Relaxed structures: TiWAl2

Shear strain was applied to TiWAl2 between [001] and [010]. The strain is the decrease of the right angle between them, in hundredths of a radian. Indices refer to the conventional cell of the ordered crystal (Pmmm). On the tetragonal axes of the simpler crystal in which Ti and W aren't told apart, [001] is of the type <100> and [010] is of the type <001>. Only the atoms relaxed in the strained cells.

TiWAl2 (Pmmm), unstable to distortion according to a learned potential, relaxed in r2SCAN (VASP):
{"group": "Pmmm", "cell": {"a": 2.731, "b": 4.125, "c": 5.497}, "sites": [["Al", "2q", 0, 0, 0.256], ["Ti", "1f", 0.5, 0.5, 0], ["W", "1h", 0.5, 0.5, 0.5]]}

TiWAl2 (Pmmm), +2.25% shear strain between [001] and [010], relaxed in r2SCAN (VASP):
{"group": "P2/m", "cell": {"a": 4.125, "b": 2.731, "c": 5.497, "beta": 91.29}, "sites": [["Al", "2m", 0.0002, 0, 0.744], ["Ti", "1e", 0.5, 0.5, 0], ["W", "1h", 0.5, 0.5, 0.5]]}

TiWAl2 (Pmmm), +2.25% shear strain between [001] and [010], relaxed in PBEsol (GPAW):
{"group": "P2/m", "cell": {"a": 4.11, "b": 2.723, "c": 5.475, "beta": 91.29}, "sites": [["Al", "2m", 0.0004, 0, 0.7448], ["Ti", "1e", 0.5, 0.5, 0], ["W", "1h", 0.5, 0.5, 0.5]]}

TiWAl2 (Pmmm), +4.5% shear strain between [001] and [010], relaxed in r2SCAN (VASP):
{"group": "P2/m", "cell": {"a": 4.126, "b": 2.731, "c": 5.498, "beta": 92.58}, "sites": [["Al", "2m", 0.0003, 0, 0.7441], ["Ti", "1e", 0.5, 0.5, 0], ["W", "1h", 0.5, 0.5, 0.5]]}

TiWAl2 (Pmmm), +4.5% shear strain between [001] and [010], relaxed in PBEsol (GPAW):
{"group": "P2/m", "cell": {"a": 4.111, "b": 2.723, "c": 5.476, "beta": 92.58}, "sites": [["Al", "2m", 0.0008, 0, 0.7449], ["Ti", "1e", 0.5, 0.5, 0], ["W", "1h", 0.5, 0.5, 0.5]]}

TiWAl2 (Pmmm), +6.75% shear strain between [001] and [010], relaxed in r2SCAN (VASP):
{"group": "P2/m", "cell": {"a": 4.128, "b": 2.731, "c": 5.499, "beta": 93.87}, "sites": [["Al", "2m", 0.0005, 0, 0.7442], ["Ti", "1e", 0.5, 0.5, 0], ["W", "1h", 0.5, 0.5, 0.5]]}

TiWAl2 (Pmmm), +6.75% shear strain between [001] and [010], relaxed in PBEsol (GPAW):
{"group": "P2/m", "cell": {"a": 4.113, "b": 2.723, "c": 5.478, "beta": 93.87}, "sites": [["Al", "2m", 0.0011, 0, 0.745], ["Ti", "1e", 0.5, 0.5, 0], ["W", "1h", 0.5, 0.5, 0.5]]}
